Crystal record: Mo2NbCN2 (I4mm)

This crystal was built from Zr2NbCN2 (I4mm; itself made from ZrN by substitution) by replacing Zr by Mo.

We optimised the atoms and lattice with plane-wave r2SCAN in our DFT code, keeping the symmetry. For comparison we relaxed it with PBEsol (our DFT code).

Computing times, on virtual CPUs of a shared Intel Xeon (Granite Rapids) server
Method | k-points | One run
r2SCAN (our DFT code) | 12×12×12 | 3 min on 1 CPU
r2SCAN (VASP) | 12×12×12 | not given
PBEsol (our DFT code) | 12×12×12 | 88 s on 1 CPU
r2SCAN (our DFT code, second run) | 12×12×12 | 2.1 min on 1 CPU
One run is the wall time to compute the 6-atom cell from scratch, at fixed geometry with those k-points, plus any analysis of its bands, orbitals and charges, which differs between methods.

The formation energy's elemental references include diamond-cubic C. The plasma energy is the unscreened one, from the bands' slopes on the Fermi surface, which was sampled on a fine grid of its own, and not on the k-mesh. It is not the plasmon's energy, which is shifted by transitions between bands. Among metals that have been measured, Drude fits to optical data mostly come within 10% of such values for simple and noble metals. They are up to about 40% lower for transition metals and their compounds, and lower still for strongly correlated ones. The mean over directions is a root mean square, and can be far from the value in any one direction: here the values in the basal plane and along c differ by a factor of up to 2.9. The product ρλ of resistivity and mean free path follows from the Fermi surface alone, which was sampled on a fine grid of its own, and not on the k-mesh. It assumes one mean free path λ for all electrons, and gives neither ρ nor λ by itself. The smaller it is, the less resistivity a thin film's or wire's surfaces add. As a guide to real films it is rough: among metals that have been measured, fits to resistivity against thickness match it for some, and are larger for most, at times tenfold. The mean over directions is a harmonic one, and can be far from the value in any one direction: here the values in the basal plane and along c differ by a factor of up to 7.8.

The crystal is tetragonal (I4mm). Its primitive cell in JSON:
{"lattice_angstrom": [[0.0, -3.0253, 0.0], [-3.0253, 0.0, 0.0], [1.5127, -1.5127, -7.0781]], "species": ["C", "N", "N", "Mo", "Mo", "Nb"], "fractional": [[0.3342, 0.6658, 0.3316], [0.0213, 0.9787, 0.9575], [0.6726, 0.3274, 0.6548], [0.8229, 0.1771, 0.3542], [0.4733, 0.5267, 0.0535], [0.1758, 0.8242, 0.6485]]}

At 0 K, PBEsol finds an imaginary vibration in a supercell of 162 atoms, which may only come from too few k-points.

Formation energy (eV/atom): r2SCAN gives −0.414, PBEsol gives −0.452
Volume per atom (Å³): r2SCAN gives 10.80, PBEsol gives 10.59
Drude plasma energy (mean over directions), in eV: r2SCAN gives 5.05, PBEsol gives 5.13
Resistivity times mean free path, ρλ (mean over directions), in 10⁻¹⁶ Ω m²: r2SCAN gives 9.06, PBEsol gives 9.43

It has no band gap in r2SCAN, and the states at the Fermi level are mainly Mo d.